Relaxed structures: CdZnSSe

In CdZnSSe, one S atom in 8 (next to 3 Cd and 1 Zn) was replaced by Cl or As. All runs used one cell of 32 atoms, in which the atoms and the lattice relaxed.

Cl substituting for S (next to 3 Cd and 1 Zn) in CdZnSSe (P3m1), 1 in 8, relaxed in PBE (VASP):
{"group": "P3m1", "cell": {"a": 8.252, "c": 13.721}, "sites": [["Cd", "1c", "2/3", "1/3", 0.263], ["Cd", "1c", "2/3", "1/3", 0.7476], ["Cd", "3d", 0.1669, 0.3338, 0.263], ["Cd", "3d", 0.1786, 0.3572, 0.7486], ["Cl", "1a", 0, 0, 0.6732], ["S", "1c", "2/3", "1/3", 0.4505], ["S", "3d", 0.1666, 0.3332, 0.4514], ["S", "3d", 0.5019, 0.0039, 0.6724], ["Se", "1a", 0, 0, 0.1817], ["Se", "1c", "2/3", "1/3", 0.942], ["Se", "3d", 0, 0.5, 0.182], ["Se", "3d", 0.1666, 0.3332, 0.9417], ["Zn", "1a", 0, 0, 0.0006], ["Zn", "1a", 0, 0, 0.4808], ["Zn", "3d", 0.5004, 0.0009, 0.0014], ["Zn", "3d", 0.5015, 0.003, 0.4984]]}

As substituting for S (next to 3 Cd and 1 Zn) in CdZnSSe (P3m1), 1 in 8, spin-polarized, relaxed in PBE (VASP):
{"group": "P3m1", "cell": {"a": 8.21, "c": 13.71}, "sites": [["As", "1a", 0, 0, 0.6714], ["Cd", "1c", "2/3", "1/3", 0.2679], ["Cd", "1c", "2/3", "1/3", 0.7399], ["Cd", "3d", 0.1678, 0.3356, 0.7479], ["Cd", "3d", 0.1678, 0.3356, 0.2618], ["S", "1c", "2/3", "1/3", 0.4537], ["S", "3d", 0.0022, 0.5011, 0.6739], ["S", "3d", 0.1685, 0.337, 0.4477], ["Se", "1a", 0, 0, 0.181], ["Se", "1c", "2/3", "1/3", 0.9372], ["Se", "3d", 0.1677, 0.3354, 0.9428], ["Se", "3d", 0.5018, 0.0037, 0.1809], ["Zn", "1a", 0, 0, 0], ["Zn", "1a", 0, 0, 0.4958], ["Zn", "3d", 0.0033, 0.5017, 0.5008], ["Zn", "3d", 0.5015, 0.003, 0.0005]]}
